Relaxed structures: TiSiC2

One point defect at a time was put into TiSiC2: Ti vacancy; C interstitial. The perfect cell has 28 atoms. Its lattice was held, and the atoms relaxed.

A neutral C interstitial in TiSiC2 (R3m), 28-atom cell, relaxed in PBEsol (VASP):
29
Lattice="-3.1695 -3.6599 -5.3306 -1.5848 4.5748 -5.3306 4.7543 -0.915 -5.3306" pbc="T T T"
Si 0.047 -0.04 -14.036
Ti -1.584 -0.86 -11.39
Ti -0.04 1.796 -11.381
C 0.333 -0.195 -10.833
C 3.124 3.608 -10.6
C 0.131 -1.593 -10.53
C 1.431 0.691 -10.498
C -1.677 0.963 -10.545
Si -1.536 0.913 -8.669
Si 0.066 -1.871 -8.606
Si 1.647 0.875 -8.571
C -3.113 -0.043 -8.223
C -1.53 -2.77 -8.143
C 1.653 -2.792 -8.115
C 0.034 -0.036 -8.059
C 3.24 -0.041 -8.073
C -1.513 2.723 -8.057
C 1.641 2.716 -8.118
Ti -2.844 -0.156 -6.243
Ti -1.614 -2.796 -6.047
Ti 0.107 -0.011 -5.997
Ti 3.234 0.113 -6.003
Ti -1.688 2.654 -6.006
C 1.701 -0.909 -5.252
C -0.026 1.84 -5.283
C -1.409 -1.008 -5.21
Si 1.646 -0.946 -3.361
Si 0.052 1.787 -3.392
Si -1.514 -0.95 -3.326
